Crystal record: Sn2TeSe6 (C2/m)

The starting structure is a calculated one from the Alexandria database (agm005756252).

VASP relaxed the cell in r2SCAN+rVV10, with PBE PAW potentials (Se, Sn_d, Te), a 500 eV cutoff, Gaussian smearing of 0.1 eV. That geometry also served for the hybrid HSE06 (VASP) and SOGGA (VASP). A copy was also relaxed with rev-vdW-DF2 (VASP).

Computing times, on virtual CPUs of a shared AMD EPYC server
Method | k-points | One run
r2SCAN+rVV10 (VASP) | 8×4×8 | 3.2 min on 12 CPUs
rev-vdW-DF2 (VASP) | 8×4×8 | 2.5 min on 6 CPUs
SOGGA (VASP) | 8×4×8 | 3.7 min on 2 CPUs
r2SCAN+rVV10 (VASP, second run) | 8×4×8 | 5.2 min on 2 CPUs
HSE06 (VASP) | 5×2×5 | 20 min on 16 CPUs
One run is the wall time to compute the 9-atom cell from scratch, at fixed geometry with those k-points, plus any analysis of its bands, orbitals and charges, which differs between methods.

Spin-orbit coupling is left out of the properties listed below, though the crystal holds Te. SOGGA is a GGA for solids, which keeps the gradient expansion to second order. SOGGA typically makes a semiconductor's gap 1.2 eV too narrow.

Property | Method and value
Band gap (eV) | r2SCAN+rVV10 gives 0.30, HSE06 gives 0.62, rev-vdW-DF2 gives 0.02, SOGGA gives 0.14
Formation energy (eV/atom) | r2SCAN+rVV10 gives −0.289, rev-vdW-DF2 gives −0.228
Volume per atom (Å³) | r2SCAN+rVV10 gives 27.03, rev-vdW-DF2 gives 26.93
Harmonic-mean electron mass (m_e) | r2SCAN+rVV10 gives 0.340
Harmonic-mean hole mass (m_e) | r2SCAN+rVV10 gives 0.52

In r2SCAN+rVV10 the valence edge is mainly Se p; the conduction edge is mainly Se p and Sn s.

The crystal is monoclinic (C2/m). Its primitive cell in POSCAR format:
Sn2TeSe6
1.0
0 3.869 0
-2.0466 0 7.4636
8.3335 -1.9345 0.3337
Se Sn Te
6 2 1
Direct
0.1725 0.0896 0.345
0.8275 0.9104 0.655
0.1659 0.5823 0.3318
0.8341 0.4177 0.6682
0.5003 0.7378 0.0005
0.4997 0.2622 0.9995
0.3327 0.665 0.6655
0.6673 0.335 0.3345
0 0 0

Sn has 6 Se at 2.71 to 2.73 Å; Te has 6 Se at 2.80 Å.